Crystal record: NiIn2F8 (P21/c)

The starting structure is that of MgAu2F8 (P21/c), with Mg replaced by Ni, and Au replaced by In.

VASP relaxed the atoms and the lattice in PBE+U, with PBE PAW potentials (F, Ni_pv, In_d), a 520 eV cutoff, Gaussian smearing of 0.05 eV, U = 6.2 eV on Ni d and 4×5×2 k-points along the computed cell's own vectors. r2SCAN was run once at that geometry, with no U, from the same starting spins. The spins are collinear and spin–orbit coupling is left out, so no moment has an orbital part. An atom's moment is the part within a sphere round it, so the atoms' moments needn't add up to the cell's. In a test, such moments on V to Ni lay typically 0.2 to 0.4 μB from measured ordered moments. In a test, a search of spin orders like the one below ended with antiparallel spins for three in four known antiferromagnets, and with parallel ones for seven in eight ferromagnets.

Computing times, on virtual CPUs of a shared Intel Xeon server
Method | k-points | Work | Runs | Total CPU time
PBE+U (VASP) | 4×5×2 | 1 cell of 22 atoms, relaxed | 3 | 3.4 h
r2SCAN (VASP) | 4×5×2 | 1 cell of 22 atoms, fixed geometry | 1 | 2 h
A total includes any relaxation, mostly from another method's geometry, and further runs for band edges, spin states, other properties or references, whose cells and meshes can differ.

The atoms moved far, or the cell changed much in shape, as it relaxed. So its bonds may not be those of the starting structure. The PBE+U formation energy is against the pure elements, each relaxed by the same method but with no U on Ni. It includes the fitted corrections of Wang et al. (2021) that the Materials Project uses: −0.462 eV for each F and −2.541 eV for each Ni. In a test on known compounds, such values lay typically 0.05 eV per atom from measured enthalpies, and over 0.18 in one case of ten. It doesn't show whether the crystal is stable against other compounds.

The crystal is monoclinic (P21/c). Its 22-atom cell in fractional coordinates:
a, b, c = 5.944, 4.464, 12.002 Å; α, β, γ = 90°, 109.01°, 90°
F 0.4141 0.7022 0.8355
F 0.5859 0.2022 0.6645
F 0.5859 0.2978 0.1645
F 0.4141 0.7978 0.3355
F 0.8258 0.7076 0.0486
F 0.1742 0.2076 0.4514
F 0.3438 0.795 0.0733
F 0.6562 0.295 0.4267
F 0.6562 0.205 0.9267
F 0.3438 0.705 0.5733
F 0.9128 0.7501 0.2943
F 0.0872 0.2501 0.2057
F 0.0872 0.2499 0.7057
F 0.9128 0.7499 0.7943
F 0.8258 0.7924 0.5486
F 0.1742 0.2924 0.9514
Ni 0.5 0.5 0
Ni 0.5 0 0.5
In 0.1439 0.7549 0.6802
In 0.8561 0.2549 0.8198
In 0.8561 0.2451 0.3198
In 0.1439 0.7451 0.1802

Spin moments in μB, in the same order of atoms:
PBE+U: 0.02 0.02 0.02 0.02 0.02 0.02 0.02 0.02 0.02 0.02 0.00 0.00 0.00 0.00 0.02 0.02 1.85 1.85 0.01 0.01 0.01 0.01
r2SCAN: 0.03 0.03 0.03 0.03 0.03 0.03 0.03 0.03 0.03 0.03 0.00 0.00 0.00 0.00 0.03 0.03 1.78 1.78 0.01 0.01 0.01 0.01

Property | Method and value
Net spin moment of the 22-atom cell | PBE+U gives 4.00 μB, r2SCAN gives 4.01 μB
Formation energy | PBE+U gives −2.600 eV/atom
Volume | PBE+U gives 13.69 Å³ per atom

In PBE+U the state given has parallel spins, and a gap at the computed k-points. Its spins started with sizes of 3 μB on Ni. The crystal was first relaxed from a start with parallel spins, and one other pattern of signs was then tried at that geometry. The first state is the one given. The other had antiparallel spins that cancel, and lay within 1 meV per atom of Ni of it, above or below. So small a difference leaves the true order open. The relaxation kept the symmetry of the atoms and their starting spins. Any distortions of under 0.02 Å were then averaged out.